Crystal record: Ba2SrCa3As6 (R32)

Ba2SrCa3As6 was modelled from BaCaAs2 (P-6m2) by replacing 33.3% of the Ba by Sr in an ordered pattern.

Structure relaxed by HSE06 in our DFT code. Relaxed separately: r2SCAN (our DFT code), the machine-learned potential PET-MAD-S 1.6+D3(BJ) and SCAN (VASP).

Computing times, on virtual CPUs of a shared AMD EPYC server
Method | k-points | One run
HSE06 (our DFT code) | 4×4×4 | 82 s on 4 CPUs
r2SCAN (our DFT code) | 4×4×4 | 63 s on 1 CPU
SCAN (VASP) | 4×4×4 | not given
HISS (our DFT code) | 2×2×2 | 76 s on 1 CPU
PET-MAD-S 1.6+D3(BJ) | n/a | under 1 s on 1 CPU
One run is the wall time to compute the 12-atom cell from scratch, at fixed geometry with those k-points, plus any analysis of its bands, orbitals and charges, which differs between methods. Semilocal runs correct the energies, forces and stresses of HISS (our DFT code) for a coarse k-mesh, and a single run's time leaves them out.

data_Ba2SrCa3As6
_symmetry_space_group_name_H-M 'R32'
_symmetry_Int_Tables_number 155
_cell_length_a 8.234
_cell_length_b 8.234
_cell_length_c 18.783
_cell_angle_alpha 90
_cell_angle_beta 90
_cell_angle_gamma 120
loop_
_atom_site_label
_atom_site_fract_x
_atom_site_fract_y
_atom_site_fract_z
Ca1 0 0.3323 0.5
As1 0.3296 0.3285 0.0992
Sr1 0 0 0
Ba1 0 0 0.3334

Ba has 6 As at 3.33 to 3.34 Å; Sr has 6 As at 3.29 Å; Ca has 6 As at 3.01 to 3.05 Å.

Property | HSE06 | r2SCAN | PET-MAD-S 1.6+D3(BJ) | SCAN
Band gap (eV) | 0.51 | 0.19 | n/a | 0.16
Formation energy (eV/atom) | −1.215 | −1.295 | −1.315 | −1.248
Volume per atom (Å³) | 30.63 | 30.66 | 29.92 | 30.53
Bulk modulus (GPa) | n/a | n/a | 43 | n/a
Shear modulus (GPa) | n/a | n/a | 25 | n/a
Debye temperature from elasticity (K) | n/a | n/a | 256 | n/a

At 0 K, HSE06 finds no imaginary vibration at the zone centre. Its HSE06 energy of mixing from BaCaAs2 and SrCaAs2 in the P-6m2 structure is +6 meV/atom.